Computed properties of Hf3PdAg2 (P4/mmm)

Hf3PdAg2 was derived from Sc3PdAg2 (P4/mmm) by replacing Sc by Hf.

How was it computed?
We optimised the atoms and lattice with plane-wave r2SCAN in our DFT code, keeping the symmetry. For comparison we relaxed it with PBEsol (our DFT code).

Computing times, on virtual CPUs of a shared AMD EPYC server
Method | k-points | One run
r2SCAN (our DFT code) | 11×11×4 | 58 s on 1 CPU
PBEsol (our DFT code) | 11×11×4 | 34 s on 1 CPU
r2SCAN+SOC (VASP) | 11×11×4 | not given
r2SCAN+D3(BJ)-ATM (our DFT code) | 11×11×4 | 32 s on 1 CPU
TM (VASP) | 11×11×4 | not given
HSE06 (our DFT code) | 9×9×3 | 48 s on 6 CPUs
One run is the wall time to compute the 6-atom cell from scratch, at fixed geometry with those k-points, plus any analysis of its bands, orbitals and charges, which differs between methods.

The plasma energy is the unscreened one, from the bands' slopes on the Fermi surface, which was sampled on a fine grid of its own, and not on the k-mesh. It is not the plasmon's energy, which is shifted by transitions between bands. Among metals that have been measured, Drude fits to optical data mostly come within 10% of such values for simple and noble metals. They are up to about 40% lower for transition metals and their compounds, and lower still for strongly correlated ones. The mean over directions is a root mean square. Spin-orbit coupling can matter with Hf: in tests on metals with 5d elements, it lowered the plasma energy by 5% typically and 17% at most. The product ρλ of resistivity and mean free path follows from the Fermi surface alone, which was sampled on a fine grid of its own, and not on the k-mesh. It assumes one mean free path λ for all electrons, and gives neither ρ nor λ by itself. The smaller it is, the less resistivity a thin film's or wire's surfaces add. As a guide to real films it is rough: among metals that have been measured, fits to resistivity against thickness match it for some, and are larger for most, at times tenfold. The mean over directions is a harmonic one, and can be far from the value in any one direction: here the values in the basal plane and along c differ by a factor of up to 1.5. Spin-orbit coupling can matter with Hf: in tests on W and Pt, it raised ρλ by 10 to 25%.

Where are the atoms?
The crystal is tetragonal, P4/mmm (No. 123), with a = 3.459 Å, c = 9.528 Å. Its sites are Hf 1a (0, 0, 0), 2g (0, 0, 0.341); Pd 1d (1/2, 1/2, 1/2); Ag 2h (1/2, 1/2, 0.169).

What is known of its stability?
At 0 K, PBEsol finds an imaginary vibration in a supercell of 192 atoms, which may only come from too few k-points.

What does the calculation predict?
Formation energy (eV/atom): r2SCAN gives −0.108, PBEsol gives −0.167
Volume per atom (Å³): r2SCAN gives 19.00, PBEsol gives 18.57
Drude plasma energy (mean over directions), in eV: r2SCAN gives 4.46, PBEsol gives 4.54
Resistivity times mean free path, ρλ (mean over directions), in 10⁻¹⁶ Ω m²: r2SCAN gives 9.71, PBEsol gives 9.08

It has no band gap in r2SCAN, and the states at the Fermi level are mainly Hf d. It has none in HSE06 either.